Tetragonal Cu2AlTlSe4 from first principles

This crystal was modelled from Cu2AlBSe4 (I-4) by replacing B by Tl.

How was it computed?
Our DFT code relaxed the cell in r2SCAN, with our DFT code's soft PAW datasets, plane waves to 500 eV, Gaussian smearing of 0.02 eV. That geometry also served for the hybrid HSE06 (VASP).

Computing times, on virtual CPUs of a shared AMD EPYC server
Method | k-points | One run
r2SCAN (our DFT code) | 6×6×6 | 90 s on 1 CPU
HSE06 (VASP) | 3×3×3 | not given
HSE12s (VASP) | 3×3×3 | not given
One run is the wall time to compute the 8-atom cell from scratch, at fixed geometry with those k-points, plus any analysis of its bands, orbitals and charges, which differs between methods. Semilocal runs correct the energies, forces and stresses of HSE06 (VASP) and HSE12s (VASP) for a coarse k-mesh, and a single run's time leaves them out.

Spin-orbit coupling is left out of the properties listed below, though the crystal holds Tl. For the thermal conductivity, force constants were fitted to randomly displaced supercells, with k-meshes of their own, for the phonons' Boltzmann equation with three-phonon, four-phonon and isotope scattering. The crystal is perfect, ordered and at its 0 K volume, and conduction and scattering by electrons are left out. With r2SCAN or PBEsol, half of about 90 measured crystals came within a fifth and nine in ten within a factor of 2, not counting the softest and most anharmonic, for which no value is given. Where a gap was too narrow for Born charges, long-range dipole forces are left out, which in tests changed a value by up to about 10%. A random alloy can conduct several times less than an ordered one, and tens of times less if its masses differ widely. A learned potential lacks long-range dipole forces, and is typically 10 to 25% from DFT. The HSE06 k-mesh is coarse, which can put its gap about 0.1 eV off.

Where are the atoms?
Tetragonal, I-4 (No. 82), with a = 5.735 Å, c = 11.478 Å
Tl 2c (0, 1/2, 1/4)
Al 2b (0, 0, 1/2)
Cu 2a (0, 0, 0), 2d (1/2, 0, 1/4)
Se 8g (0.273, 0.229, 0.1151)

What is known of its stability?
At 0 K, r2SCAN finds no imaginary vibration at the zone centre.

What does the calculation predict?
Property | r2SCAN | HSE06
Band gap (eV) | 0.05 | 0.71
Formation energy (eV/atom) | −0.517 | n/a
Volume per atom (Å³) | 23.60 | n/a
Mean lattice thermal conductivity at 300 K (W/(m K)) | 3.38 | n/a

The r2SCAN gap is so narrow that the bands may be crossed or inverted.